Relaxed structures: In5NP2As2

Biaxial strain was applied to In5NP2As2 in the (0001) plane. Positive strain is tensile. Indices refer to the conventional cell of the ordered crystal (R3m). The atoms and the rest of the lattice relaxed, so that the only stress is the imposed one.

In5NP2As2 (R3m), relaxed in r2SCAN (our DFT code):
{"group": "R3m", "cell": {"a": 4.11, "c": 50.575}, "sites": [["As", "3a", 0, 0, 0.4498], ["As", "3a", 0, 0, 0.855], ["In", "3a", 0, 0, 0.2087], ["In", "3a", 0, 0, 0.3978], ["In", "3a", 0, 0, 0.595], ["In", "3a", 0, 0, 0.8033], ["In", "3a", 0, 0, 0.9964], ["N", "3a", 0, 0, 0.2515], ["P", "3a", 0, 0, 0.0469], ["P", "3a", 0, 0, 0.6456]]}

In5NP2As2 (R3m), relaxed in PBEsol (our DFT code):
{"group": "R3m", "cell": {"a": 4.091, "c": 50.423}, "sites": [["As", "3a", 0, 0, 0.4497], ["As", "3a", 0, 0, 0.8549], ["In", "3a", 0, 0, 0.2089], ["In", "3a", 0, 0, 0.3977], ["In", "3a", 0, 0, 0.595], ["In", "3a", 0, 0, 0.8033], ["In", "3a", 0, 0, 0.9963], ["N", "3a", 0, 0, 0.2517], ["P", "3a", 0, 0, 0.0468], ["P", "3a", 0, 0, 0.6456]]}

In5NP2As2 (R3m), relaxed in vdW-DF3-opt1 (Quantum ESPRESSO):
{"group": "R3m", "cell": {"a": 4.105, "c": 50.633}, "sites": [["As", "3a", 0, 0, 0.4496], ["As", "3a", 0, 0, 0.8549], ["In", "3a", 0, 0, 0.2091], ["In", "3a", 0, 0, 0.3976], ["In", "3a", 0, 0, 0.595], ["In", "3a", 0, 0, 0.8033], ["In", "3a", 0, 0, 0.9963], ["N", "3a", 0, 0, 0.2517], ["P", "3a", 0, 0, 0.0467], ["P", "3a", 0, 0, 0.6456]]}

In5NP2As2 (R3m), relaxed in r2SCAN+SOC (our DFT code):
{"group": "R3m", "cell": {"a": 4.109, "c": 50.562}, "sites": [["As", "3a", 0, 0, 0.145], ["As", "3a", 0, 0, 0.5502], ["In", "3a", 0, 0, 0.0036], ["In", "3a", 0, 0, 0.1967], ["In", "3a", 0, 0, 0.4049], ["In", "3a", 0, 0, 0.6022], ["In", "3a", 0, 0, 0.7913], ["N", "3a", 0, 0, 0.7485], ["P", "3a", 0, 0, 0.3544], ["P", "3a", 0, 0, 0.9531]]}

In5NP2As2 (R3m), relaxed in HSE06 (our DFT code):
{"group": "R3m", "cell": {"a": 4.108, "c": 50.5}, "sites": [["As", "3a", 0, 0, 0.4499], ["As", "3a", 0, 0, 0.855], ["In", "3a", 0, 0, 0.2087], ["In", "3a", 0, 0, 0.3978], ["In", "3a", 0, 0, 0.595], ["In", "3a", 0, 0, 0.8032], ["In", "3a", 0, 0, 0.9964], ["N", "3a", 0, 0, 0.2514], ["P", "3a", 0, 0, 0.0469], ["P", "3a", 0, 0, 0.6456]]}

In5NP2As2 (R3m), relaxed in r2SCAN50 (our DFT code):
{"group": "R3m", "cell": {"a": 4.061, "c": 49.815}, "sites": [["As", "3a", 0, 0, 0.1449], ["As", "3a", 0, 0, 0.5499], ["In", "3a", 0, 0, 0.0036], ["In", "3a", 0, 0, 0.1968], ["In", "3a", 0, 0, 0.405], ["In", "3a", 0, 0, 0.6019], ["In", "3a", 0, 0, 0.7918], ["N", "3a", 0, 0, 0.7487], ["P", "3a", 0, 0, 0.3545], ["P", "3a", 0, 0, 0.953]]}

In5NP2As2 (R3m), relaxed in AM05 (SIESTA):
{"group": "R3m", "cell": {"a": 4.131, "c": 50.737}, "sites": [["As", "3a", 0, 0, 0.4498], ["As", "3a", 0, 0, 0.8549], ["In", "3a", 0, 0, 0.2087], ["In", "3a", 0, 0, 0.3977], ["In", "3a", 0, 0, 0.5951], ["In", "3a", 0, 0, 0.8031], ["In", "3a", 0, 0, 0.9964], ["N", "3a", 0, 0, 0.2516], ["P", "3a", 0, 0, 0.0469], ["P", "3a", 0, 0, 0.6458]]}

In5NP2As2 (R3m), -0.8% biaxial strain in the (0001) plane, relaxed in r2SCAN (our DFT code):
{"group": "R3m", "cell": {"a": 4.078, "c": 50.815}, "sites": [["As", "3a", 0, 0, 0.4497], ["As", "3a", 0, 0, 0.8548], ["In", "3a", 0, 0, 0.2089], ["In", "3a", 0, 0, 0.398], ["In", "3a", 0, 0, 0.5951], ["In", "3a", 0, 0, 0.8034], ["In", "3a", 0, 0, 0.9965], ["N", "3a", 0, 0, 0.2515], ["P", "3a", 0, 0, 0.0467], ["P", "3a", 0, 0, 0.6454]]}

In5NP2As2 (R3m), -0.8% biaxial strain in the (0001) plane, relaxed in PBEsol (our DFT code):
{"group": "R3m", "cell": {"a": 4.058, "c": 50.701}, "sites": [["As", "3a", 0, 0, 0.4495], ["As", "3a", 0, 0, 0.8548], ["In", "3a", 0, 0, 0.2092], ["In", "3a", 0, 0, 0.3978], ["In", "3a", 0, 0, 0.5951], ["In", "3a", 0, 0, 0.8035], ["In", "3a", 0, 0, 0.9965], ["N", "3a", 0, 0, 0.2517], ["P", "3a", 0, 0, 0.0466], ["P", "3a", 0, 0, 0.6454]]}

In5NP2As2 (R3m), -0.8% biaxial strain in the (0001) plane, relaxed in r2SCAN+SOC (our DFT code):
{"group": "R3m", "cell": {"a": 4.076, "c": 50.803}, "sites": [["As", "3a", 0, 0, 0.1452], ["As", "3a", 0, 0, 0.5503], ["In", "3a", 0, 0, 0.0035], ["In", "3a", 0, 0, 0.1966], ["In", "3a", 0, 0, 0.4049], ["In", "3a", 0, 0, 0.6021], ["In", "3a", 0, 0, 0.7911], ["N", "3a", 0, 0, 0.7485], ["P", "3a", 0, 0, 0.3546], ["P", "3a", 0, 0, 0.9533]]}

In5NP2As2 (R3m), -0.8% biaxial strain in the (0001) plane, relaxed in HSE06 (our DFT code):
{"group": "R3m", "cell": {"a": 4.075, "c": 50.735}, "sites": [["As", "3a", 0, 0, 0.4497], ["As", "3a", 0, 0, 0.8549], ["In", "3a", 0, 0, 0.2088], ["In", "3a", 0, 0, 0.398], ["In", "3a", 0, 0, 0.5951], ["In", "3a", 0, 0, 0.8034], ["In", "3a", 0, 0, 0.9965], ["N", "3a", 0, 0, 0.2514], ["P", "3a", 0, 0, 0.0467], ["P", "3a", 0, 0, 0.6455]]}

In5NP2As2 (R3m), -0.8% biaxial strain in the (0001) plane, relaxed in r2SCAN50 (our DFT code):
{"group": "R3m", "cell": {"a": 4.028, "c": 50.058}, "sites": [["As", "3a", 0, 0, 0.145], ["As", "3a", 0, 0, 0.5501], ["In", "3a", 0, 0, 0.0034], ["In", "3a", 0, 0, 0.1966], ["In", "3a", 0, 0, 0.4049], ["In", "3a", 0, 0, 0.6017], ["In", "3a", 0, 0, 0.7916], ["N", "3a", 0, 0, 0.7487], ["P", "3a", 0, 0, 0.3547], ["P", "3a", 0, 0, 0.9532]]}

In5NP2As2 (R3m), -1.6% biaxial strain in the (0001) plane, relaxed in r2SCAN (our DFT code):
{"group": "R3m", "cell": {"a": 4.045, "c": 51.058}, "sites": [["As", "3a", 0, 0, 0.4495], ["As", "3a", 0, 0, 0.8547], ["In", "3a", 0, 0, 0.209], ["In", "3a", 0, 0, 0.3981], ["In", "3a", 0, 0, 0.5952], ["In", "3a", 0, 0, 0.8036], ["In", "3a", 0, 0, 0.9966], ["N", "3a", 0, 0, 0.2514], ["P", "3a", 0, 0, 0.0466], ["P", "3a", 0, 0, 0.6453]]}

In5NP2As2 (R3m), -1.6% biaxial strain in the (0001) plane, relaxed in PBEsol (our DFT code):
{"group": "R3m", "cell": {"a": 4.026, "c": 50.979}, "sites": [["As", "3a", 0, 0, 0.4493], ["As", "3a", 0, 0, 0.8546], ["In", "3a", 0, 0, 0.2094], ["In", "3a", 0, 0, 0.3979], ["In", "3a", 0, 0, 0.5952], ["In", "3a", 0, 0, 0.8037], ["In", "3a", 0, 0, 0.9966], ["N", "3a", 0, 0, 0.2517], ["P", "3a", 0, 0, 0.0464], ["P", "3a", 0, 0, 0.6453]]}

In5NP2As2 (R3m), -1.6% biaxial strain in the (0001) plane, relaxed in r2SCAN+SOC (our DFT code):
{"group": "R3m", "cell": {"a": 4.043, "c": 51.048}, "sites": [["As", "3a", 0, 0, 0.1453], ["As", "3a", 0, 0, 0.5505], ["In", "3a", 0, 0, 0.0034], ["In", "3a", 0, 0, 0.1964], ["In", "3a", 0, 0, 0.4048], ["In", "3a", 0, 0, 0.6019], ["In", "3a", 0, 0, 0.7909], ["N", "3a", 0, 0, 0.7486], ["P", "3a", 0, 0, 0.3547], ["P", "3a", 0, 0, 0.9534]]}

In5NP2As2 (R3m), -1.6% biaxial strain in the (0001) plane, relaxed in HSE06 (our DFT code):
{"group": "R3m", "cell": {"a": 4.042, "c": 51.038}, "sites": [["As", "3a", 0, 0, 0.1453], ["As", "3a", 0, 0, 0.5505], ["In", "3a", 0, 0, 0.0034], ["In", "3a", 0, 0, 0.1964], ["In", "3a", 0, 0, 0.4048], ["In", "3a", 0, 0, 0.602], ["In", "3a", 0, 0, 0.7908], ["N", "3a", 0, 0, 0.7487], ["P", "3a", 0, 0, 0.3547], ["P", "3a", 0, 0, 0.9534]]}

In5NP2As2 (R3m), -1.6% biaxial strain in the (0001) plane, relaxed in r2SCAN50 (our DFT code):
{"group": "R3m", "cell": {"a": 3.996, "c": 50.276}, "sites": [["As", "3a", 0, 0, 0.1452], ["As", "3a", 0, 0, 0.5502], ["In", "3a", 0, 0, 0.0033], ["In", "3a", 0, 0, 0.1965], ["In", "3a", 0, 0, 0.4048], ["In", "3a", 0, 0, 0.6016], ["In", "3a", 0, 0, 0.7915], ["N", "3a", 0, 0, 0.7488], ["P", "3a", 0, 0, 0.3549], ["P", "3a", 0, 0, 0.9534]]}

In5NP2As2 (R3m), -2.4% biaxial strain in the (0001) plane, relaxed in r2SCAN (our DFT code):
{"group": "R3m", "cell": {"a": 4.012, "c": 51.304}, "sites": [["As", "3a", 0, 0, 0.1455], ["As", "3a", 0, 0, 0.5507], ["In", "3a", 0, 0, 0.0032], ["In", "3a", 0, 0, 0.1962], ["In", "3a", 0, 0, 0.4047], ["In", "3a", 0, 0, 0.6017], ["In", "3a", 0, 0, 0.7908], ["N", "3a", 0, 0, 0.7486], ["P", "3a", 0, 0, 0.3549], ["P", "3a", 0, 0, 0.9536]]}

In5NP2As2 (R3m), -2.4% biaxial strain in the (0001) plane, relaxed in PBEsol (our DFT code):
{"group": "R3m", "cell": {"a": 3.993, "c": 51.238}, "sites": [["As", "3a", 0, 0, 0.4491], ["As", "3a", 0, 0, 0.8544], ["In", "3a", 0, 0, 0.2096], ["In", "3a", 0, 0, 0.3981], ["In", "3a", 0, 0, 0.5953], ["In", "3a", 0, 0, 0.8038], ["In", "3a", 0, 0, 0.9967], ["N", "3a", 0, 0, 0.2516], ["P", "3a", 0, 0, 0.0463], ["P", "3a", 0, 0, 0.6451]]}

In5NP2As2 (R3m), -2.4% biaxial strain in the (0001) plane, relaxed in vdW-DF3-opt1 (Quantum ESPRESSO):
{"group": "R3m", "cell": {"a": 4.006, "c": 51.431}, "sites": [["As", "3a", 0, 0, 0.4491], ["As", "3a", 0, 0, 0.8545], ["In", "3a", 0, 0, 0.2097], ["In", "3a", 0, 0, 0.398], ["In", "3a", 0, 0, 0.5953], ["In", "3a", 0, 0, 0.8039], ["In", "3a", 0, 0, 0.9967], ["N", "3a", 0, 0, 0.2516], ["P", "3a", 0, 0, 0.0462], ["P", "3a", 0, 0, 0.6451]]}

In5NP2As2 (R3m), -2.4% biaxial strain in the (0001) plane, relaxed in r2SCAN+SOC (our DFT code):
{"group": "R3m", "cell": {"a": 4.01, "c": 51.296}, "sites": [["As", "3a", 0, 0, 0.4493], ["As", "3a", 0, 0, 0.8545], ["In", "3a", 0, 0, 0.2092], ["In", "3a", 0, 0, 0.3983], ["In", "3a", 0, 0, 0.5953], ["In", "3a", 0, 0, 0.8038], ["In", "3a", 0, 0, 0.9968], ["N", "3a", 0, 0, 0.2514], ["P", "3a", 0, 0, 0.0464], ["P", "3a", 0, 0, 0.6451]]}

In5NP2As2 (R3m), -2.4% biaxial strain in the (0001) plane, relaxed in HSE06 (our DFT code):
{"group": "R3m", "cell": {"a": 4.009, "c": 51.293}, "sites": [["As", "3a", 0, 0, 0.4493], ["As", "3a", 0, 0, 0.8545], ["In", "3a", 0, 0, 0.2093], ["In", "3a", 0, 0, 0.3982], ["In", "3a", 0, 0, 0.5953], ["In", "3a", 0, 0, 0.8038], ["In", "3a", 0, 0, 0.9968], ["N", "3a", 0, 0, 0.2513], ["P", "3a", 0, 0, 0.0464], ["P", "3a", 0, 0, 0.6451]]}

In5NP2As2 (R3m), -2.4% biaxial strain in the (0001) plane, relaxed in r2SCAN50 (our DFT code):
{"group": "R3m", "cell": {"a": 3.963, "c": 50.524}, "sites": [["As", "3a", 0, 0, 0.4496], ["As", "3a", 0, 0, 0.8547], ["In", "3a", 0, 0, 0.2087], ["In", "3a", 0, 0, 0.3986], ["In", "3a", 0, 0, 0.5953], ["In", "3a", 0, 0, 0.8037], ["In", "3a", 0, 0, 0.9969], ["N", "3a", 0, 0, 0.2512], ["P", "3a", 0, 0, 0.0465], ["P", "3a", 0, 0, 0.6449]]}

In5NP2As2 (R3m), -2.4% biaxial strain in the (0001) plane, relaxed in AM05 (SIESTA):
{"group": "R3m", "cell": {"a": 4.032, "c": 51.519}, "sites": [["As", "3a", 0, 0, 0.1456], ["As", "3a", 0, 0, 0.5508], ["In", "3a", 0, 0, 0.0032], ["In", "3a", 0, 0, 0.1963], ["In", "3a", 0, 0, 0.4047], ["In", "3a", 0, 0, 0.602], ["In", "3a", 0, 0, 0.7906], ["N", "3a", 0, 0, 0.7485], ["P", "3a", 0, 0, 0.3547], ["P", "3a", 0, 0, 0.9536]]}

In5NP2As2 (R3m), -2.4% biaxial strain in the (0001) plane, other dimensions held, relaxed in r2SCAN (our DFT code):
{"group": "R3m", "cell": {"a": 4.012, "c": 50.576}, "sites": [["As", "3a", 0, 0, 0.1454], ["As", "3a", 0, 0, 0.5506], ["In", "3a", 0, 0, 0.0034], ["In", "3a", 0, 0, 0.1964], ["In", "3a", 0, 0, 0.4049], ["In", "3a", 0, 0, 0.6019], ["In", "3a", 0, 0, 0.7909], ["N", "3a", 0, 0, 0.7483], ["P", "3a", 0, 0, 0.3548], ["P", "3a", 0, 0, 0.9535]]}

In5NP2As2 (R3m), -2.4% biaxial strain in the (0001) plane, other dimensions held, relaxed in PBEsol (our DFT code):
{"group": "R3m", "cell": {"a": 3.993, "c": 50.423}, "sites": [["As", "3a", 0, 0, 0.4492], ["As", "3a", 0, 0, 0.8546], ["In", "3a", 0, 0, 0.2095], ["In", "3a", 0, 0, 0.3979], ["In", "3a", 0, 0, 0.5951], ["In", "3a", 0, 0, 0.8037], ["In", "3a", 0, 0, 0.9965], ["N", "3a", 0, 0, 0.2519], ["P", "3a", 0, 0, 0.0464], ["P", "3a", 0, 0, 0.6452]]}

In5NP2As2 (R3m), -2.4% biaxial strain in the (0001) plane, other dimensions held, relaxed in r2SCAN+SOC (our DFT code):
{"group": "R3m", "cell": {"a": 4.01, "c": 50.561}, "sites": [["As", "3a", 0, 0, 0.4494], ["As", "3a", 0, 0, 0.8546], ["In", "3a", 0, 0, 0.2091], ["In", "3a", 0, 0, 0.3981], ["In", "3a", 0, 0, 0.5951], ["In", "3a", 0, 0, 0.8036], ["In", "3a", 0, 0, 0.9966], ["N", "3a", 0, 0, 0.2517], ["P", "3a", 0, 0, 0.0465], ["P", "3a", 0, 0, 0.6452]]}

In5NP2As2 (R3m), -2.4% biaxial strain in the (0001) plane, other dimensions held, relaxed in HSE06 (our DFT code):
{"group": "R3m", "cell": {"a": 4.009, "c": 50.501}, "sites": [["As", "3a", 0, 0, 0.4495], ["As", "3a", 0, 0, 0.8547], ["In", "3a", 0, 0, 0.2091], ["In", "3a", 0, 0, 0.3981], ["In", "3a", 0, 0, 0.5951], ["In", "3a", 0, 0, 0.8036], ["In", "3a", 0, 0, 0.9966], ["N", "3a", 0, 0, 0.2516], ["P", "3a", 0, 0, 0.0465], ["P", "3a", 0, 0, 0.6452]]}

In5NP2As2 (R3m), -2.4% biaxial strain in the (0001) plane, other dimensions held, relaxed in r2SCAN50 (our DFT code):
{"group": "R3m", "cell": {"a": 3.963, "c": 49.821}, "sites": [["As", "3a", 0, 0, 0.4497], ["As", "3a", 0, 0, 0.8548], ["In", "3a", 0, 0, 0.2086], ["In", "3a", 0, 0, 0.3984], ["In", "3a", 0, 0, 0.5952], ["In", "3a", 0, 0, 0.8035], ["In", "3a", 0, 0, 0.9967], ["N", "3a", 0, 0, 0.2514], ["P", "3a", 0, 0, 0.0466], ["P", "3a", 0, 0, 0.6451]]}
